Relaxed structures: InAlGa2S6

A uniaxial stress strained InAlGa2S6 along [010]. Positive strain is tensile. Indices refer to the conventional cell of the ordered crystal (Cm). The atoms and the rest of the lattice relaxed, so that the only stress is the imposed one.

InAlGa2S6 (Cm), -1.5% uniaxial strain along [010], relaxed in PBEsol (VASP):
{"group": "Cm", "cell": {"a": 15.832, "b": 3.623, "c": 7.06, "beta": 101.65}, "sites": [["Al", "2a", 0.3447, 0, 0.6962], ["Ga", "2a", 0.0829, 0, 0.8108], ["Ga", "2a", 0.408, 0.5, 0.2039], ["In", "2a", 0.1566, 0.5, 0.3314], ["S", "2a", 0.1788, 0, 0.5955], ["S", "2a", 0.1788, 0, 0.0938], ["S", "2a", 0.325, 0.5, 0.898], ["S", "2a", 0.3334, 0.5, 0.4533], ["S", "2a", 0.4924, 0, 0.2062], ["S", "2a", 0.4993, 0, 0.7108]]}

InAlGa2S6 (Cm), -0.75% uniaxial strain along [010], relaxed in PBEsol (VASP):
{"group": "Cm", "cell": {"a": 15.751, "b": 3.65, "c": 7.064, "beta": 101.77}, "sites": [["Al", "2a", 0.3443, 0, 0.6965], ["Ga", "2a", 0.083, 0, 0.8105], ["Ga", "2a", 0.4078, 0.5, 0.2036], ["In", "2a", 0.1571, 0.5, 0.3304], ["S", "2a", 0.1784, 0, 0.5939], ["S", "2a", 0.1793, 0, 0.0943], ["S", "2a", 0.3248, 0.5, 0.8972], ["S", "2a", 0.3337, 0.5, 0.4541], ["S", "2a", 0.492, 0, 0.2073], ["S", "2a", 0.4995, 0, 0.7123]]}

InAlGa2S6 (Cm), +0.75% uniaxial strain along [010], relaxed in PBEsol (VASP):
{"group": "Cm", "cell": {"a": 15.607, "b": 3.706, "c": 7.072, "beta": 101.97}, "sites": [["Al", "2a", 0.1565, 0.5, 0.303], ["Ga", "2a", 0.0925, 0, 0.797], ["Ga", "2a", 0.4167, 0.5, 0.1896], ["In", "2a", 0.3422, 0, 0.671], ["S", "2a", 0.0001, 0.5, 0.2858], ["S", "2a", 0.0088, 0.5, 0.7917], ["S", "2a", 0.1656, 0, 0.5445], ["S", "2a", 0.1755, 0, 0.1043], ["S", "2a", 0.3202, 0.5, 0.9044], ["S", "2a", 0.322, 0.5, 0.4087]]}

InAlGa2S6 (Cm), +1.5% uniaxial strain along [010], relaxed in PBEsol (VASP):
{"group": "Cm", "cell": {"a": 15.534, "b": 3.733, "c": 7.076, "beta": 102.06}, "sites": [["Al", "2a", 0.1568, 0.5, 0.3028], ["Ga", "2a", 0.0927, 0, 0.7974], ["Ga", "2a", 0.4165, 0.5, 0.1897], ["In", "2a", 0.3419, 0, 0.6717], ["S", "2a", 0.0092, 0.5, 0.791], ["S", "2a", 0.1652, 0, 0.5439], ["S", "2a", 0.1756, 0, 0.1051], ["S", "2a", 0.32, 0.5, 0.9038], ["S", "2a", 0.3223, 0.5, 0.41], ["S", "2a", 0.4998, 0, 0.2846]]}

InAlGa2S6 (Cm), +1.5% uniaxial strain along [010], other dimensions held, relaxed in PBEsol (VASP):
{"group": "Cm", "cell": {"a": 15.679, "b": 3.733, "c": 7.068, "beta": 101.86}, "sites": [["Al", "2a", 0.1562, 0.5, 0.3036], ["Ga", "2a", 0.092, 0, 0.797], ["Ga", "2a", 0.417, 0.5, 0.1911], ["In", "2a", 0.3423, 0, 0.6717], ["S", "2a", 0.009, 0.5, 0.7887], ["S", "2a", 0.1659, 0, 0.5451], ["S", "2a", 0.1745, 0, 0.1046], ["S", "2a", 0.3213, 0.5, 0.9049], ["S", "2a", 0.3219, 0.5, 0.4094], ["S", "2a", 0.4999, 0, 0.2839]]}
